Relaxed structures: Ca2Sc2Sb2P

Films of Ca2Sc2Sb2P with (100) faces were cut to different thicknesses. Each has the bulk's composition, and bare surfaces. Indices refer to the conventional cell of the ordered crystal (I4/mmm). The in-plane lattice was held at the bulk's, and all atoms relaxed.

The (100) surface of Ca2Sc2Sb2P (I4/mmm), 4.8 Å film, relaxed in r2SCAN:
14
Lattice="16.0702 0 0 0 4.8783 0 0 0 15.4163" pbc="T T F"
P 8.035 2.439 5.918
Sc 8.035 0 6.552
Ca 5.22 2.439 6.684
Ca 10.85 2.439 6.684
Sc 0 0 6.81
Sb 2.049 2.439 6.838
Sb 14.021 2.439 6.838
Sb 5.986 0 8.579
Sb 10.084 0 8.579
Sc 8.035 2.439 8.606
Ca 2.815 0 8.732
Ca 13.255 0 8.732
Sc 0 2.439 8.864
P 0 0 9.498

The (100) surface of Ca2Sc2Sb2P (I4/mmm), 4.8 Å film, relaxed in PBEsol:
14
Lattice="15.8591 0 0 0 4.8324 0 0 0 15.4163" pbc="T T F"
P 7.93 2.416 5.908
Sc 7.93 0 6.531
Ca 5.15 2.416 6.679
Ca 10.71 2.416 6.679
Sc 0 0 6.838
Sb 2.012 2.416 6.864
Sb 13.847 2.416 6.864
Sb 5.918 0 8.552
Sb 9.942 0 8.552
Sc 7.93 2.416 8.578
Ca 2.78 0 8.737
Ca 13.079 0 8.737
Sc 0 2.416 8.885
P 0 0 9.508

The (100) surface of Ca2Sc2Sb2P (I4/mmm), 7.2 Å film, relaxed in r2SCAN:
21
Lattice="16.0702 0 0 0 4.8783 0 0 0 17.8327" pbc="T T F"
P 8.035 2.439 6.187
Sc 0 0 6.462
Sb 2.021 2.439 6.614
Sb 14.049 2.439 6.614
Sc 8.035 0 6.807
Ca 5.174 2.439 6.794
Ca 10.896 2.439 6.794
P 0 0 8.916
Ca 2.717 0 8.916
Sb 5.916 0 8.916
Sb 10.154 0 8.916
Ca 13.353 0 8.916
Sc 0 2.439 8.916
Sc 8.035 2.439 8.916
Sc 8.035 0 11.025
Ca 5.174 2.439 11.038
Ca 10.896 2.439 11.038
Sb 2.021 2.439 11.219
Sb 14.049 2.439 11.219
Sc 0 0 11.37
P 8.035 2.439 11.645

The (100) surface of Ca2Sc2Sb2P (I4/mmm), 7.2 Å film, relaxed in PBEsol:
21
Lattice="15.8591 0 0 0 4.8324 0 0 0 17.8327" pbc="T T F"
P 7.93 2.416 6.205
Sc 0 0 6.483
Sb 1.987 2.416 6.644
Sb 13.872 2.416 6.644
Sc 7.93 0 6.824
Ca 5.112 2.416 6.807
Ca 10.747 2.416 6.807
P 0 0 8.916
Ca 2.691 0 8.916
Sb 5.854 0 8.916
Sb 10.005 0 8.916
Ca 13.168 0 8.916
Sc 0 2.416 8.916
Sc 7.93 2.416 8.916
Sc 7.93 0 11.009
Ca 5.112 2.416 11.026
Ca 10.747 2.416 11.026
Sb 1.987 2.416 11.189
Sb 13.872 2.416 11.189
Sc 0 0 11.35
P 7.93 2.416 11.628

The (100) surface of Ca2Sc2Sb2P (I4/mmm), 9.7 Å film, relaxed in r2SCAN:
28
Lattice="16.0702 0 0 0 4.8783 0 0 0 20.249" pbc="T T F"
P 8.035 2.439 6.022
Sc 0 0 6.6
Sc 8.035 0 6.66
Ca 5.194 2.439 6.734
Ca 10.877 2.439 6.734
Sb 2.046 2.439 6.773
Sb 14.024 2.439 6.773
Sb 5.966 0 8.758
Sb 10.104 0 8.758
Sc 8.035 2.439 8.758
Ca 2.769 0 8.871
Ca 13.301 0 8.871
P 0 0 9.034
Sc 0 2.439 8.985
P 8.035 2.439 11.215
Sc 8.035 0 11.264
Ca 5.266 2.439 11.378
Ca 10.804 2.439 11.378
Sc 0 0 11.491
Sb 2.069 2.439 11.491
Sb 14.002 2.439 11.491
Ca 2.841 0 13.515
Sb 5.989 0 13.476
Sb 10.081 0 13.476
Ca 13.229 0 13.515
Sc 0 2.439 13.589
Sc 8.035 2.439 13.649
P 0 0 14.227

The (100) surface of Ca2Sc2Sb2P (I4/mmm), 9.7 Å film, relaxed in PBEsol:
28
Lattice="15.8591 0 0 0 4.8324 0 0 0 20.249" pbc="T T F"
P 7.93 2.416 6.051
Sc 0 0 6.643
Sc 7.93 0 6.685
Sb 2.005 2.416 6.838
Ca 5.123 2.416 6.78
Ca 10.737 2.416 6.78
Sb 13.854 2.416 6.838
Sb 5.898 0 8.784
Sb 9.961 0 8.784
Sc 7.93 2.416 8.752
Ca 2.736 0 8.922
Ca 13.123 0 8.922
Sc 0 2.416 9.049
P 0 0 9.06
Sc 7.93 0 11.2
P 7.93 2.416 11.189
Ca 5.193 2.416 11.327
Ca 10.666 2.416 11.327
Sc 0 0 11.497
Sb 2.032 2.416 11.465
Sb 13.827 2.416 11.465
Sb 5.925 0 13.411
Sb 9.934 0 13.411
Ca 2.807 0 13.469
Ca 13.052 0 13.469
Sc 0 2.416 13.564
Sc 7.93 2.416 13.606
P 0 0 14.198

The (100) surface of Ca2Sc2Sb2P (I4/mmm), 12.1 Å film, relaxed in r2SCAN:
35
Lattice="16.0702 0 0 0 4.8783 0 0 0 22.6654" pbc="T T F"
P 8.035 2.439 6.146
Sc 0 0 6.453
Sb 2.043 2.439 6.658
Sb 14.028 2.439 6.658
Sc 8.035 0 6.79
Ca 5.197 2.439 6.801
Ca 10.873 2.439 6.801
Ca 2.752 0 8.827
Ca 13.318 0 8.827
P 0 0 8.874
Sb 5.952 0 8.917
Sb 10.118 0 8.917
Sc 0 2.439 8.939
Sc 8.035 2.439 8.865
Sc 0 0 11.333
Sc 8.035 0 11.333
Sb 2.069 2.439 11.333
Ca 5.236 2.439 11.333
P 8.035 2.439 11.333
Ca 10.834 2.439 11.333
Sb 14.001 2.439 11.333
Sb 5.952 0 13.748
Sb 10.118 0 13.748
Sc 0 2.439 13.726
P 0 0 13.791
Ca 2.752 0 13.839
Ca 13.318 0 13.839
Sc 8.035 2.439 13.801
Sc 8.035 0 15.876
Ca 5.197 2.439 15.865
Ca 10.873 2.439 15.865
Sb 2.043 2.439 16.007
Sb 14.028 2.439 16.007
Sc 0 0 16.213
P 8.035 2.439 16.52

The (100) surface of Ca2Sc2Sb2P (I4/mmm), 12.1 Å film, relaxed in PBEsol:
35
Lattice="15.8591 0 0 0 4.8324 0 0 0 22.6654" pbc="T T F"
P 7.93 2.416 6.194
Sc 0 0 6.489
Sb 2.003 2.416 6.72
Sb 13.856 2.416 6.72
Sc 7.93 0 6.839
Ca 5.131 2.416 6.86
Ca 10.728 2.416 6.86
P 0 0 8.894
Ca 2.721 0 8.87
Ca 13.138 0 8.87
Sc 7.93 2.416 8.884
Sb 5.887 0 8.961
Sb 9.972 0 8.961
Sc 0 2.416 8.985
Sc 0 0 11.333
Sc 7.93 0 11.333
Sb 2.033 2.416 11.333
Ca 5.17 2.416 11.333
P 7.93 2.416 11.333
Ca 10.689 2.416 11.333
Sb 13.826 2.416 11.333
Sb 5.887 0 13.704
Sb 9.972 0 13.704
Sc 0 2.416 13.681
P 0 0 13.771
Ca 2.721 0 13.795
Ca 13.138 0 13.795
Sc 7.93 2.416 13.781
Sc 7.93 0 15.826
Ca 5.131 2.416 15.806
Ca 10.728 2.416 15.806
Sb 2.003 2.416 15.945
Sb 13.856 2.416 15.945
Sc 0 0 16.177
P 7.93 2.416 16.472
